Monoclinic AlInB2N4 from first principles

This crystal was derived from AlBN2 (Cm; itself made from BN by substitution) by replacing 50% of the Al by In in an ordered pattern.

r2SCAN: meta-GGA DFT (VASP), gave the structure
HSE06@PBE: hybrid DFT (GPAW), at the r2SCAN geometry
PBEsol: plane-wave DFT (VASP), relaxed for itself

Computing times, on virtual CPUs of a shared Intel Xeon server
Method | k-points | One run
r2SCAN (VASP) | 14×8×14 | not given
r2SCAN (GPAW) | 14×8×14 | 17 min on 8 CPUs
PBEsol (VASP) | 14×8×14 | not given
SCAN (VASP) | 14×8×14 | not given
HSE06@PBE (GPAW) | 8×5×8 | 34 min on 8 CPUs
One run is the wall time to compute the 8-atom cell from scratch, at fixed geometry with those k-points, plus any analysis of its bands, orbitals and charges, which differs between methods.

A machine-learned potential finds that this structure, once disturbed, distorts and gains at least 34 meV per atom.

Property | Method and value
Band gap (eV) | r2SCAN gives 1.36, HSE06@PBE gives 2.20, PBEsol gives 0.95
Formation energy (eV/atom) | r2SCAN gives −0.720, PBEsol gives −0.650
Volume per atom (Å³) | r2SCAN gives 10.07, PBEsol gives 10.05
Harmonic-mean electron mass (m_e) | r2SCAN gives 0.316, PBEsol gives 0.292
Harmonic-mean hole mass (m_e) | r2SCAN gives 0.97, PBEsol gives 0.95

In r2SCAN the gap is indirect; the valence edge is mainly N p; the conduction edge is mainly N s and In s.

At 0 K, the machine-learned potential PET-MAD-S 1.6 finds it unstable against strain.

The crystal is monoclinic (Cm). Its primitive cell in POSCAR format:
AlInB2N4
1.0
0 2.7335 0
-1.2128 0 4.8576
6.1202 -1.3668 -0.2076
B N In Al
2 4 1 1
Direct
0.482 0.4479 0.964
0.7499 0.4481 0.4997
0.0014 0.5803 0.0028
0.7193 0.1324 0.4387
0.4449 0.1448 0.8899
0.2593 0.5893 0.5186
0.0522 0.0094 0.1043
0.291 0.9811 0.582

Al has 4 N at 1.84 to 1.89 Å; In has 5 N at 2.07 to 2.40 Å; B has 3 N at 1.46 to 1.53 Å.